Crystal record: Ti4CoAg (P4/mmm)

The starting structure is a calculated one, made by putting other elements into a structure from the Materials Project or the Crystallography Open Database and relaxing it with the learned potential PET-OMat.

How was it computed?
Structure relaxed by PBEsol in the program VASP. Relaxed separately: the machine-learned potential MACE-MPA-0.

Computing times, on virtual CPUs of a shared Intel Xeon server
Method | k-points | One run
PBEsol (VASP) | 12×12×4 | not given
r2SCAN (VASP) | 12×12×4 | not given
mBEEF (VASP) | 12×12×4 | not given
MACE-MPA-0 | n/a | under 1 s on 1 CPU
PBEsol+DMFT (w2dynamics) | 16×16×4 | 17 min on 8 CPUs
One run is the wall time to compute the 6-atom cell from scratch, at fixed geometry with those k-points, plus any analysis of its bands, orbitals and charges, which differs between methods. DMFT's k-points and times are for primitive cells, which can have fewer atoms, and one run covers its bands and all the iterations of its loop.

The anisotropy is the energy with the spins across an axis, as a mean over such directions, less that with them along it. Here that axis is the crystal's main axis of symmetry. It is the spin-orbit part alone, with no dipolar or shape energy, for a perfectly ordered crystal at 0 K, from the magnetic force theorem on a finer k-mesh than the one listed (in the first method, 22×22×6). In tests on 17 metals, PBEsol gave the measured sign for 16, but came within a factor of two for only 10. Bulk Ti4CoAg was computed with parallel spins. At its relaxed geometry under PBEsol, the lower of two antiparallel starts ends within 15 meV per magnetic atom, so the true order is left open.

Where are the atoms?
data_Ti4CoAg
_symmetry_space_group_name_H-M 'P4/mmm'
_symmetry_Int_Tables_number 123
_cell_length_a 2.93
_cell_length_b 2.93
_cell_length_c 10.616
_cell_angle_alpha 90
_cell_angle_beta 90
_cell_angle_gamma 90
loop_
_atom_site_label
_atom_site_fract_x
_atom_site_fract_y
_atom_site_fract_z
Ti1 0 0 0.3122
Ti2 0.5 0.5 0.1398
Co1 0 0 0
Ag1 0.5 0.5 0.5

What does the calculation predict?
Property | PBEsol | MACE-MPA-0
Formation energy (eV/atom) | −0.199 | −0.182
Spin moment per atom (μB) | 0.05 | n/a
Volume per atom (Å³) | 15.19 | 15.83
Magnetocrystalline anisotropy (positive for an easy axis), in meV/atom | −0.001 | n/a

It has no band gap in PBEsol, and the states at the Fermi level are mainly Ti d and Co d. Dynamical mean-field theory (PBEsol+DMFT in w2dynamics; U = 7.3 eV and J = 0.88 eV on Co d; U = 3.7 eV and J = 0.57 eV on Ti d) describes the paramagnet at 600 K. Such results depend on U and J. The paramagnet is a Fermi liquid. It has a mass enhancement of 1.3 and no large unscreened d moment.

What is known of its stability?
At 0 K, MACE-MPA-0 finds no imaginary vibration in a supercell of 24 atoms.